Relaxed structures: AsCl3

Hydrostatic pressure was applied to AsCl3. The atoms and the lattice relaxed at each pressure.

AsCl3 (R-3), relaxed in HSE06+D3 (VASP):
{"group": "R-3", "cell": {"a": 6.931, "c": 19.863}, "sites": [["As", "6c", 0, 0, 0.1966], ["Cl", "18f", 0.0129, 0.2819, 0.25]]}

AsCl3 (R-3), relaxed in rev-vdW-DF2 (VASP):
{"group": "R-3", "cell": {"a": 6.546, "c": 18.477}, "sites": [["As", "6c", 0, 0, 0.1904], ["Cl", "18f", 0.0095, 0.7062, 0.2514]]}

AsCl3 (R-3), relaxed in r2SCAN+D3(BJ) (VASP):
{"group": "R-3", "cell": {"a": 6.597, "c": 19.032}, "sites": [["As", "6c", 0, 0, 0.1954], ["Cl", "18f", 0.0134, 0.2983, 0.252]]}

AsCl3 (R-3), relaxed in LDA (SIESTA):
{"group": "R-3", "cell": {"a": 6.272, "c": 16.978}, "sites": [["As", "6c", 0, 0, 0.1741], ["Cl", "18f", 0.0042, 0.6848, 0.7477]]}

AsCl3 (R-3), at 2 GPa, relaxed in HSE06+D3 (VASP):
{"group": "R-3", "cell": {"a": 6.284, "c": 18.698}, "sites": [["As", "6c", 0, 0, 0.1978], ["Cl", "18f", 0.0111, 0.3099, 0.2549]]}

AsCl3 (R-3), at 2 GPa, relaxed in rev-vdW-DF2 (VASP):
{"group": "R-3", "cell": {"a": 6.227, "c": 17.419}, "sites": [["As", "6c", 0, 0, 0.1871], ["Cl", "18f", 0.01, 0.6898, 0.2541]]}

AsCl3 (R-3), at 2 GPa, relaxed in r2SCAN+D3(BJ) (VASP):
{"group": "R-3", "cell": {"a": 6.163, "c": 18.332}, "sites": [["As", "6c", 0, 0, 0.1973], ["Cl", "18f", 0.0102, 0.3183, 0.256]]}

AsCl3 (R-3), at 2 GPa, relaxed in LDA (SIESTA) (doubtful: it relaxed to a cell whose proportions differ from the given one's by over 8%):
{"group": "R-3", "cell": {"a": 6.102, "c": 16.461}, "sites": [["As", "6c", 0, 0, 0.169], ["Cl", "18f", 0.0012, 0.6724, 0.2544]]}

AsCl3 (R-3), at 4 GPa, relaxed in HSE06+D3 (VASP):
{"group": "R-3", "cell": {"a": 6.091, "c": 17.964}, "sites": [["As", "6c", 0, 0, 0.1961], ["Cl", "18f", 0.0119, 0.3201, 0.2561]]}

AsCl3 (R-3), at 4 GPa, relaxed in rev-vdW-DF2 (VASP):
{"group": "R-3", "cell": {"a": 6.09, "c": 16.812}, "sites": [["As", "6c", 0, 0, 0.183], ["Cl", "18f", 0.0048, 0.349, 0.9217]]}

AsCl3 (R-3), at 4 GPa, relaxed in r2SCAN+D3(BJ) (VASP):
{"group": "R-3", "cell": {"a": 6.02, "c": 17.715}, "sites": [["As", "6c", 0, 0, 0.1954], ["Cl", "18f", 0.007, 0.6553, 0.9235]]}

AsCl3 (R-3), at 4 GPa, relaxed in LDA (SIESTA) (doubtful: it relaxed to a cell whose proportions differ from the given one's by over 8%):
{"group": "R-3", "cell": {"a": 6.003, "c": 16.159}, "sites": [["As", "6c", 0, 0, 0.1677], ["Cl", "18f", 0.0029, 0.6632, 0.0776]]}

AsCl3 (R-3), at 6 GPa, relaxed in HSE06+D3 (VASP):
{"group": "R-3", "cell": {"a": 5.976, "c": 17.432}, "sites": [["As", "6c", 0, 0, 0.1941], ["Cl", "18f", 0.007, 0.353, 0.9234]]}

AsCl3 (R-3), at 6 GPa, relaxed in rev-vdW-DF2 (VASP):
{"group": "R-3", "cell": {"a": 6.001, "c": 16.373}, "sites": [["As", "6c", 0, 0, 0.1783], ["Cl", "18f", 0.0013, 0.6565, 0.0777]]}

AsCl3 (R-3), at 6 GPa, relaxed in r2SCAN+D3(BJ) (VASP):
{"group": "R-3", "cell": {"a": 5.935, "c": 17.216}, "sites": [["As", "6c", 0, 0, 0.1929], ["Cl", "18f", 0.0018, 0.3478, 0.9238]]}

AsCl3 (R-3), at 6 GPa, relaxed in LDA (SIESTA) (doubtful: it relaxed to a cell whose proportions differ from the given one's by over 8%):
{"group": "R-3", "cell": {"a": 5.928, "c": 15.937}, "sites": [["As", "6c", 0, 0, 0.1671], ["Cl", "18f", 0.002, 0.3252, 0.41]]}

AsCl3 (R-3), at 8 GPa, relaxed in HSE06+D3 (VASP):
{"group": "R-3", "cell": {"a": 5.9, "c": 16.981}, "sites": [["As", "6c", 0, 0, 0.1917], ["Cl", "18f", 0.0025, 0.6525, 0.9237]]}

AsCl3 (R-3), at 8 GPa, relaxed in rev-vdW-DF2 (VASP):
{"group": "R-3", "cell": {"a": 5.932, "c": 16.047}, "sites": [["As", "6c", 0, 0, 0.1724], ["Cl", "18f", 0.0048, 0.3263, 0.4106]]}

AsCl3 (R-3), at 8 GPa, relaxed in r2SCAN+D3(BJ) (VASP):
{"group": "R-3", "cell": {"a": 5.872, "c": 16.804}, "sites": [["As", "6c", 0, 0, 0.1902], ["Cl", "18f", 0.0021, 0.3469, 0.0761]]}

AsCl3 (R-3), at 8 GPa, relaxed in LDA (SIESTA) (doubtful: this method may have relaxed the cell to another structure than the given one):
{"group": "R-3", "cell": {"a": 5.867, "c": 15.768}, "sites": [["As", "6c", 0, 0, 0.1669], ["Cl", "18f", 0.0011, 0.6798, 0.4092]]}
